Relaxed structures: VO2

In VO2, every V atom was replaced by Ti, Nb or Mo. Each began in the structure of VO2, and the atoms and the lattice relaxed within its symmetry.

NbO2 (P42/mnm), unstable to distortion according to a learned potential, relaxed in LDA (VASP):
{"group": "P4_2/mnm", "cell": {"a": 4.888, "c": 2.873}, "sites": [["Nb", "2b", 0, 0, 0.5], ["O", "4g", 0.2109, 0.7891, 0]]}

MoO2 (P42/mnm), relaxed in LDA (VASP):
{"group": "P4_2/mnm", "cell": {"a": 4.879, "c": 2.676}, "sites": [["Mo", "2b", 0, 0, 0.5], ["O", "4g", 0.2182, 0.7818, 0]]}

MoO2 (P42/mnm), held on the lattice of VO2, relaxed in LDA (VASP):
{"group": "P4_2/mnm", "cell": {"a": 4.534, "c": 2.722}, "sites": [["Mo", "2b", 0, 0, 0.5], ["O", "4g", 0.2132, 0.7868, 0]]}
